Sr2GdReO6 (Fm-3m)

The starting structure is Materials Project mp-13936.

Method
VASP relaxed the atoms and the lattice in PBE+U, with PBE PAW potentials (O, Sr_sv, Gd, Re), a 520 eV cutoff, Gaussian smearing of 0.05 eV, U = 6 eV on Gd f and 5×5×5 k-points along the computed cell's own vectors. The spins are collinear and spin–orbit coupling is left out, so no moment has an orbital part. An atom's moment is the part within a sphere round it, so the atoms' moments needn't add up to the cell's. In a test, a search of spin orders like the one below ended with antiparallel spins for three in four known antiferromagnets, and with parallel ones for seven in eight ferromagnets.

Computing times, on virtual CPUs of a shared Intel Xeon server
Method | k-points | Work | Runs | Total CPU time
PBE+U (VASP) | 5×5×5 | 1 cell of 10 atoms, relaxed | 5 | 2.1 h
A total includes any relaxation, mostly from another method's geometry, and further runs for band edges, spin states, other properties or references, whose cells and meshes can differ.

A machine-learned potential finds that the relaxed structure, once disturbed, distorts and gains about 50 meV per atom or more. The PBE+U formation energy is against the pure elements, each relaxed by the same method. It includes the fitted corrections of Wang et al. (2021) that the Materials Project uses: −0.687 eV for each O. In a test on known compounds, such values lay typically 0.05 eV per atom from measured enthalpies, and over 0.18 in one case of ten. It doesn't show whether the crystal is stable against other compounds.

Structure
The crystal is cubic (Fm-3m). Its 10-atom cell in JSON:
{"lattice_angstrom": [[0.0, 4.2094, 4.2094], [4.2094, 0.0, 4.2094], [4.2094, 4.2094, 0.0]], "species": ["O", "O", "O", "O", "O", "O", "Sr", "Sr", "Gd", "Re"], "fractional": [[0.7662, 0.7662, 0.2338], [0.7662, 0.2338, 0.7662], [0.2338, 0.7662, 0.2338], [0.7662, 0.2338, 0.2338], [0.2338, 0.2338, 0.7662], [0.2338, 0.7662, 0.7662], [0.75, 0.75, 0.75], [0.25, 0.25, 0.25], [0.5, 0.5, 0.5], [0.0, 0.0, 0.0]]}

Spin moments in μB, in the same order of atoms:
PBE+U: 0.02 0.02 0.02 0.02 0.02 0.02 0.02 0.02 6.87 1.48

Results
Net spin moment of the 10-atom cell: PBE+U gives 9.00 μB
Formation energy: PBE+U gives −2.945 eV/atom
Volume: PBE+U gives 14.92 Å³ per atom

In PBE+U the state given has parallel spins, and no gap or one of under 0.1 eV. Its spins started with sizes of 7 μB on Gd and 1 μB on Re. The crystal was first relaxed from a start with parallel spins, and two other patterns of signs were then tried at that geometry. The first state is the one given. The nearest other had antiparallel spins that don't cancel, with a net moment of 5.24 μB for this cell, and lay within 1 meV per atom of Gd or Re of it, above or below. So small a difference leaves the true order open. The relaxation kept the symmetry of the atoms and their starting spins. Any distortions of under 0.02 Å were then averaged out.